Relaxed structures: MoCrS2Se2

The amount of P in MoCrS2Se2 was varied, by putting it in place of one S atom (next to 3 Mo) in cells of 24 and 12 atoms. In each cell the atoms and the lattice relaxed.

MoCrS2Se2 (P3m1), relaxed in optB88-vdW (SIESTA):
{"group": "P3m1", "cell": {"a": 3.229, "c": 12.618}, "sites": [["Cr", "1a", 0, 0, 0.2661], ["Mo", "1a", 0, 0, 0.7342], ["S", "1b", "1/3", "2/3", 0.6109], ["S", "1c", "2/3", "1/3", 0.3781], ["Se", "1b", "1/3", "2/3", 0.8729], ["Se", "1c", "2/3", "1/3", 0.1378]]}

P substituting for S (next to 3 Mo) in MoCrS2Se2 (P3m1), 12.5% P, relaxed in rev-vdW-DF2 (VASP):
{"group": "P3m1", "cell": {"a": 6.398, "c": 12.207}, "sites": [["Cr", "1b", "1/3", "2/3", 0.2727], ["Cr", "3d", 0.3332, 0.1666, 0.2714], ["Mo", "1b", "1/3", "2/3", 0.7285], ["Mo", "3d", 0.3336, 0.1668, 0.7282], ["P", "1a", 0, 0, 0.6011], ["S", "1c", "2/3", "1/3", 0.3846], ["S", "3d", 0.0001, 0.5001, 0.6038], ["S", "3d", 0.1652, 0.3304, 0.3859], ["Se", "1a", 0, 0, 0.8692], ["Se", "1c", "2/3", "1/3", 0.1404], ["Se", "3d", 0.0017, 0.5009, 0.8706], ["Se", "3d", 0.1671, 0.3342, 0.1412]]}

P substituting for S (next to 3 Mo) in MoCrS2Se2 (P3m1), 12.5% P, relaxed in r2SCAN+rVV10 (VASP):
{"group": "P3m1", "cell": {"a": 6.41, "c": 12.307}, "sites": [["Cr", "1b", "1/3", "2/3", 0.2719], ["Cr", "3d", 0.3333, 0.1666, 0.2706], ["Mo", "1b", "1/3", "2/3", 0.7291], ["Mo", "3d", 0.3334, 0.1667, 0.7289], ["P", "1a", 0, 0, 0.6051], ["S", "1c", "2/3", "1/3", 0.3822], ["S", "3d", 0.0001, 0.5, 0.6064], ["S", "3d", 0.1654, 0.3308, 0.3834], ["Se", "1a", 0, 0, 0.8674], ["Se", "1c", "2/3", "1/3", 0.1421], ["Se", "3d", 0.0019, 0.501, 0.8685], ["Se", "3d", 0.1671, 0.3342, 0.143]]}

P substituting for S (next to 3 Mo) in MoCrS2Se2 (P3m1), 12.5% P, relaxed in optB88-vdW (SIESTA):
{"group": "P3m1", "cell": {"a": 6.483, "c": 12.305}, "sites": [["Cr", "1b", "1/3", "2/3", 0.2717], ["Cr", "3d", 0.3333, 0.1667, 0.2703], ["Mo", "1b", "1/3", "2/3", 0.7295], ["Mo", "3d", 0.3335, 0.1668, 0.7293], ["P", "1a", 0, 0, 0.6033], ["S", "1c", "2/3", "1/3", 0.3837], ["S", "3d", 0.0001, 0.5, 0.6052], ["S", "3d", 0.1653, 0.3307, 0.3849], ["Se", "1a", 0, 0, 0.8709], ["Se", "1c", "2/3", "1/3", 0.1383], ["Se", "3d", 0.0016, 0.5008, 0.872], ["Se", "3d", 0.1671, 0.3342, 0.1392]]}

P substituting for S (next to 3 Mo) in MoCrS2Se2 (P3m1), 25% P, spin-polarized, relaxed in rev-vdW-DF2 (VASP):
12
Lattice="-1.5974 2.7667 0 -1.5974 -2.7667 0 0 0 24.4556" pbc="T T T"
Se -1.597 0.922 1.889
Cr 0 0 3.481
S -1.597 0.922 4.879
P -1.597 -0.922 7.208
Mo 0 0 8.751
Se -1.597 -0.922 10.506
Se -1.597 0.922 13.797
Cr 0 0 15.391
S -1.597 0.922 16.792
S -1.597 -0.922 19.741
Mo 0 0 21.285
Se -1.597 -0.922 23.013
